Zr2AgC (P63/mmc)

Zr2AgC was derived from Zr2InC (P63/mmc) by replacing In by Ag.

Method
r2SCAN: meta-GGA DFT (VASP), gave the structure
PBEsol: plane-wave DFT (VASP), relaxed for itself
PET-OMat-S: machine-learned potential, relaxed for itself

Computing times, on virtual CPUs of a shared server
Method | k-points | One run
r2SCAN (VASP) | 13×13×3 | not given
r2SCAN (GPAW) | 13×13×3 | 2.3 min on 8 CPUs
PBEsol (VASP) | 13×13×3 | not given
revTPSS (VASP) | 13×13×3 | not given
PET-OMat-S | n/a | under 1 s on 1 CPU
One run is the wall time to compute the 8-atom cell from scratch, at fixed geometry with those k-points, plus any analysis of its bands, orbitals and charges, which differs between methods.

The density of states is a broadened average over interpolated bands, and can be 20% or more from the value at the Fermi level itself. The formation energy's elemental references include diamond-cubic C.

Structure
The crystal is hexagonal (P63/mmc). Its primitive cell in extended XYZ format, in Å:
8
Lattice="3.2957 0 0 -1.6479 2.8542 0 0 0 14.7978" pbc="T T T"
C 0 0 7.399
C 0 0 0
Zr 1.648 0.951 8.68
Zr 1.648 0.951 13.516
Zr 0 1.903 1.281
Zr 0 1.903 6.118
Ag 1.648 0.951 3.699
Ag 0 1.903 11.098

Properties
Method | Formation energy (eV/atom) | Volume per atom (Å³) | Bulk modulus (GPa) | Density of states at E_F (states/eV per atom)
r2SCAN | −0.541 | 17.40 | n/a | 0.80
PBEsol | −0.497 | 16.82 | n/a | 0.81
PET-OMat-S | −0.501 | 17.44 | 110 | n/a

It has no band gap in r2SCAN, and the states at the Fermi level are mainly Zr d.

Stability
At 0 K, PET-OMat-S finds no imaginary vibration in a supercell of 32 atoms.